Tetragonal Mg4CeNdSi4 from first principles

Mg4CeNdSi4 was modelled from Mg2CeSi2 (P4/mmm) by replacing 50% of the Ce by Nd in an ordered pattern.

How was it computed?
The DFT code relaxed the cell in PBEsol, with the DFT code's soft PAW datasets, plane waves to 420 eV, Gaussian smearing of 0.1 eV. That geometry also served for the hybrid HSE06. A copy was also relaxed with the machine-learned potential SevenNet-0.

Computing times, on virtual CPUs of a shared AMD EPYC server
Method | k-points | One run
PBEsol | 6×6×6 | 95 s on 2 CPUs
HSE06 | 6×6×6 | 5.8 min on 12 CPUs
SevenNet-0 | n/a | under 1 s on 1 CPU
One run is the wall time to compute the 10-atom cell from scratch, at fixed geometry with those k-points, plus any analysis of its bands, orbitals and charges, which differs between methods.

PBEsol: Without U the 4f levels lie too near the Fermi level. HSE06: An open 4f shell can settle in one of several states, which need not be the lowest. HSE06 tends to make a metal's bands too wide and its moments too large, so a GGA is often nearer to measurement. Bulk Mg4CeNdSi4 was computed with parallel spins. At its relaxed geometry under PBEsol, one antiparallel start ends within 15 meV per magnetic atom, so the true order is left open.

Where are the atoms?
The crystal is tetragonal (I4/mmm). Its primitive cell in POSCAR format:
Mg4CeNdSi4
1.0
-4.1858 4.1858 0
-4.1858 -4.1858 0
4.1858 0 5.7835
Mg Si Nd Ce
4 4 1 1
Direct
0.5 0 0.5
0 0.5 0.5
0 0 0.5
0.5 0.5 0.5
0.0984 0.5984 0.1969
0.5984 0.0984 0.1969
0.4016 0.9016 0.8031
0.9016 0.4016 0.8031
0 0 0
0.5 0.5 0

What does the calculation predict?
Formation energy (eV/atom): PBEsol gives −0.440, SevenNet-0 gives −0.453
Spin moment per atom (μB): PBEsol gives 0.40, HSE06 gives 0.41
Volume per atom (Å³): PBEsol gives 20.27, SevenNet-0 gives 20.92
Bulk modulus (GPa): SevenNet-0 gives 79

It has no band gap in PBEsol, and the states at the Fermi level are mainly Ce f and Nd f. It has none in HSE06 either.

What is known of its stability?
At 0 K, SevenNet-0 finds no imaginary vibration in a supercell of 80 atoms.